Relaxed structures: ScZr3Co8

In ScZr3Co8, every Zr atom was replaced by Ti, Nb or Hf. Each began in the structure of ScZr3Co8, and the atoms and the lattice relaxed within its symmetry.

ScZr3Co8 (R3m), relaxed in PBEsol:
{"group": "R3m", "cell": {"a": 4.799, "c": 23.508}, "sites": [["Co", "3a", 0, 0, 0.3137], ["Co", "3a", 0, 0, 0.8134], ["Co", "9b", 0.0018, 0.5009, 0.0635], ["Co", "9b", 0.1668, 0.3336, 0.8965], ["Sc", "3a", 0, 0, 0.9999], ["Zr", "3a", 0, 0, 0.1241], ["Zr", "3a", 0, 0, 0.5019], ["Zr", "3a", 0, 0, 0.6276]]}

ScTi3Co8 (R3m), relaxed in PBEsol:
{"group": "R3m", "cell": {"a": 4.666, "c": 22.877}, "sites": [["Co", "3a", 0, 0, 0.3134], ["Co", "3a", 0, 0, 0.8134], ["Co", "9b", 0.0018, 0.5009, 0.0649], ["Co", "9b", 0.1675, 0.335, 0.8953], ["Sc", "3a", 0, 0, 0.0012], ["Ti", "3a", 0, 0, 0.1275], ["Ti", "3a", 0, 0, 0.5006], ["Ti", "3a", 0, 0, 0.6236]]}

ScNb3Co8 (R3m), relaxed in PBEsol:
{"group": "R3m", "cell": {"a": 4.714, "c": 23.094}, "sites": [["Co", "3a", 0, 0, 0.3138], ["Co", "3a", 0, 0, 0.8134], ["Co", "9b", 0.0027, 0.5013, 0.0642], ["Co", "9b", 0.1673, 0.3346, 0.8956], ["Nb", "3a", 0, 0, 0.1269], ["Nb", "3a", 0, 0, 0.5013], ["Nb", "3a", 0, 0, 0.6251], ["Sc", "3a", 0, 0, 0.0006]]}

ScHf3Co8 (R3m), relaxed in PBEsol:
{"group": "R3m", "cell": {"a": 4.781, "c": 23.414}, "sites": [["Co", "3a", 0, 0, 0.3136], ["Co", "3a", 0, 0, 0.8134], ["Co", "9b", 0.0018, 0.5009, 0.0638], ["Co", "9b", 0.1672, 0.3343, 0.8962], ["Hf", "3a", 0, 0, 0.1245], ["Hf", "3a", 0, 0, 0.5018], ["Hf", "3a", 0, 0, 0.6273], ["Sc", "3a", 0, 0, 0.0001]]}

ScNb3Co8 (R3m), held on the lattice of ScZr3Co8, spin-polarized, relaxed in r2SCAN:
{"group": "R3m", "cell": {"a": 4.826, "c": 23.632}, "sites": [["Co", "3a", 0, 0, 0.3138], ["Co", "3a", 0, 0, 0.8131], ["Co", "9b", 0.0002, 0.5001, 0.0635], ["Co", "9b", 0.1667, 0.3334, 0.897], ["Nb", "3a", 0, 0, 0.129], ["Nb", "3a", 0, 0, 0.5005], ["Nb", "3a", 0, 0, 0.6209], ["Sc", "3a", 0, 0, 0.0017]]}

ScNb3Co8 (R3m), held on the lattice of ScZr3Co8, spin-polarized, relaxed in PBEsol:
{"group": "R3m", "cell": {"a": 4.799, "c": 23.507}, "sites": [["Co", "3a", 0, 0, 0.3139], ["Co", "3a", 0, 0, 0.8135], ["Co", "9b", 0.0023, 0.5012, 0.0644], ["Co", "9b", 0.1671, 0.3341, 0.8957], ["Nb", "3a", 0, 0, 0.1285], ["Nb", "3a", 0, 0, 0.5002], ["Nb", "3a", 0, 0, 0.623], ["Sc", "3a", 0, 0, 0.0013]]}
